Relaxed structures: Zr4Al3C6

Hydrostatic pressure was applied to Zr4Al3C6. The atoms and the lattice relaxed at each pressure.

Zr4Al3C6 (P63/mmc), at 2.5 GPa, relaxed in r2SCAN (VASP):
{"group": "P6_3/mmc", "cell": {"a": 3.336, "c": 32.896}, "sites": [["Al", "2c", "1/3", "2/3", 0.25], ["Al", "4f", "1/3", "2/3", 0.6894], ["C", "2a", 0, 0, 0], ["C", "2d", "1/3", "2/3", 0.75], ["C", "4f", "1/3", "2/3", 0.1686], ["C", "4f", "1/3", "2/3", 0.5833], ["Zr", "4e", 0, 0, 0.1208], ["Zr", "4f", "1/3", "2/3", 0.0402]]}

Zr4Al3C6 (P63/mmc), at 2.5 GPa, relaxed in PBEsol (VASP):
{"group": "P6_3/mmc", "cell": {"a": 3.32, "c": 32.68}, "sites": [["Al", "2c", "1/3", "2/3", 0.25], ["Al", "4f", "1/3", "2/3", 0.6888], ["C", "2a", 0, 0, 0], ["C", "2d", "1/3", "2/3", 0.75], ["C", "4f", "1/3", "2/3", 0.1676], ["C", "4f", "1/3", "2/3", 0.5827], ["Zr", "4e", 0, 0, 0.1205], ["Zr", "4f", "1/3", "2/3", 0.0401]]}

Zr4Al3C6 (P63/mmc), at 5 GPa, relaxed in r2SCAN (VASP):
{"group": "P6_3/mmc", "cell": {"a": 3.324, "c": 32.758}, "sites": [["Al", "2c", "1/3", "2/3", 0.25], ["Al", "4f", "1/3", "2/3", 0.6895], ["C", "2a", 0, 0, 0], ["C", "2d", "1/3", "2/3", 0.75], ["C", "4f", "1/3", "2/3", 0.1687], ["C", "4f", "1/3", "2/3", 0.5833], ["Zr", "4e", 0, 0, 0.121], ["Zr", "4f", "1/3", "2/3", 0.0403]]}

Zr4Al3C6 (P63/mmc), at 5 GPa, relaxed in PBEsol (VASP):
{"group": "P6_3/mmc", "cell": {"a": 3.309, "c": 32.541}, "sites": [["Al", "2c", "1/3", "2/3", 0.25], ["Al", "4f", "1/3", "2/3", 0.6889], ["C", "2a", 0, 0, 0], ["C", "2d", "1/3", "2/3", 0.75], ["C", "4f", "1/3", "2/3", 0.1677], ["C", "4f", "1/3", "2/3", 0.5828], ["Zr", "4e", 0, 0, 0.1206], ["Zr", "4f", "1/3", "2/3", 0.0402]]}

Zr4Al3C6 (P63/mmc), at 10 GPa, relaxed in r2SCAN (VASP):
{"group": "P6_3/mmc", "cell": {"a": 3.302, "c": 32.502}, "sites": [["Al", "2c", "1/3", "2/3", 0.25], ["Al", "4f", "1/3", "2/3", 0.6896], ["C", "2a", 0, 0, 0], ["C", "2d", "1/3", "2/3", 0.75], ["C", "4f", "1/3", "2/3", 0.1689], ["C", "4f", "1/3", "2/3", 0.5834], ["Zr", "4e", 0, 0, 0.1212], ["Zr", "4f", "1/3", "2/3", 0.0404]]}

Zr4Al3C6 (P63/mmc), at 10 GPa, relaxed in PBEsol (VASP):
{"group": "P6_3/mmc", "cell": {"a": 3.287, "c": 32.286}, "sites": [["Al", "2c", "1/3", "2/3", 0.25], ["Al", "4f", "1/3", "2/3", 0.689], ["C", "2a", 0, 0, 0], ["C", "2d", "1/3", "2/3", 0.75], ["C", "4f", "1/3", "2/3", 0.1679], ["C", "4f", "1/3", "2/3", 0.5828], ["Zr", "4e", 0, 0, 0.1209], ["Zr", "4f", "1/3", "2/3", 0.0403]]}
